Relaxed structures: CaMgRb2F6

A uniaxial stress strained CaMgRb2F6 along [001]. Positive strain is tensile. The atoms and the rest of the lattice relaxed, so that the only stress is the imposed one.

CaMgRb2F6 (Fm-3m), -1% uniaxial strain along [001], relaxed in PBE (GPAW):
{"group": "I4/mmm", "cell": {"a": 6.108, "c": 8.532}, "sites": [["Ca", "2a", 0, 0, 0], ["F", "4e", 0, 0, 0.2637], ["F", "8h", 0.2366, 0.2366, 0.5], ["Mg", "2b", 0, 0, 0.5], ["Rb", "4d", 0, 0.5, 0.25]]}

CaMgRb2F6 (Fm-3m), -0.5% uniaxial strain along [001], relaxed in PBE (GPAW):
{"group": "I4/mmm", "cell": {"a": 6.102, "c": 8.575}, "sites": [["Ca", "2a", 0, 0, 0], ["F", "4e", 0, 0, 0.2636], ["F", "8h", 0.2366, 0.2366, 0.5], ["Mg", "2b", 0, 0, 0.5], ["Rb", "4d", 0, 0.5, 0.25]]}

CaMgRb2F6 (Fm-3m), +0.5% uniaxial strain along [001], relaxed in PBE (GPAW):
{"group": "I4/mmm", "cell": {"a": 6.088, "c": 8.661}, "sites": [["Ca", "2a", 0, 0, 0], ["F", "4e", 0, 0, 0.2634], ["F", "8h", 0.2365, 0.2365, 0.5], ["Mg", "2b", 0, 0, 0.5], ["Rb", "4d", 0, 0.5, 0.25]]}

CaMgRb2F6 (Fm-3m), +1% uniaxial strain along [001], relaxed in PBE (GPAW):
{"group": "I4/mmm", "cell": {"a": 6.081, "c": 8.704}, "sites": [["Ca", "2a", 0, 0, 0], ["F", "4e", 0, 0, 0.2632], ["F", "8h", 0.2364, 0.2364, 0.5], ["Mg", "2b", 0, 0, 0.5], ["Rb", "4d", 0, 0.5, 0.25]]}

CaMgRb2F6 (Fm-3m), +1% uniaxial strain along [001], other dimensions held, relaxed in PBE (GPAW):
{"group": "I4/mmm", "cell": {"a": 6.094, "c": 8.704}, "sites": [["Ca", "2a", 0, 0, 0], ["F", "4e", 0, 0, 0.2632], ["F", "8h", 0.2364, 0.2364, 0.5], ["Mg", "2b", 0, 0, 0.5], ["Rb", "4d", 0, 0.5, 0.25]]}
